Relaxed structures: Bi2Sb2Se3S3

Sheets with different numbers of (100) layers were taken from layered Bi2Sb2Se3S3, stacked as in the bulk. Indices refer to the conventional cell of the ordered crystal (Cm). On the hexagonal axes of the simpler crystal in which Se and S aren't told apart, (100) is of the type {0001}. Each sheet stands free in vacuum, and its atoms and in-plane lattice relaxed.

A sheet of Bi2Sb2Se3S3 (Cm), 1 layer, relaxed in PBE+D3(BJ) (VASP):
10
Lattice="6.9257 0 0 0 3.9988 0 0 0 19.7709" pbc="T T F"
Se 4.614 0 6.479
Se 1.157 1.999 6.481
Sb 2.311 0 8.049
Sb 5.77 1.999 8.05
S 6.923 0 9.785
S 3.467 1.999 9.795
Bi 4.628 0 11.646
Bi 1.141 1.999 11.658
S 5.776 1.999 13.109
Se 2.304 0 13.302

A sheet of Bi2Sb2Se3S3 (Cm), 2 layers, relaxed in PBE+D3(BJ) (VASP):
20
Lattice="6.9374 0 0 0 4.0056 0 0 0 29.0299" pbc="T T F"
Se 4.621 0 6.461
Se 1.163 2.003 6.465
Sb 2.316 0 8.028
Sb 5.78 2.003 8.027
S 6.933 0 9.755
S 3.477 2.003 9.776
Bi 4.641 0 11.616
Bi 1.142 2.003 11.617
S 5.79 2.003 13.082
Se 2.307 0 13.261
Se 6.922 0 15.772
Se 3.476 2.003 15.778
Sb 1.151 2.003 17.335
Sb 4.623 0 17.353
S 2.306 0 19.077
S 5.781 2.003 19.071
Bi 6.922 0 20.94
Bi 3.475 2.003 20.924
S 4.623 0 22.382
Se 1.151 2.003 22.579
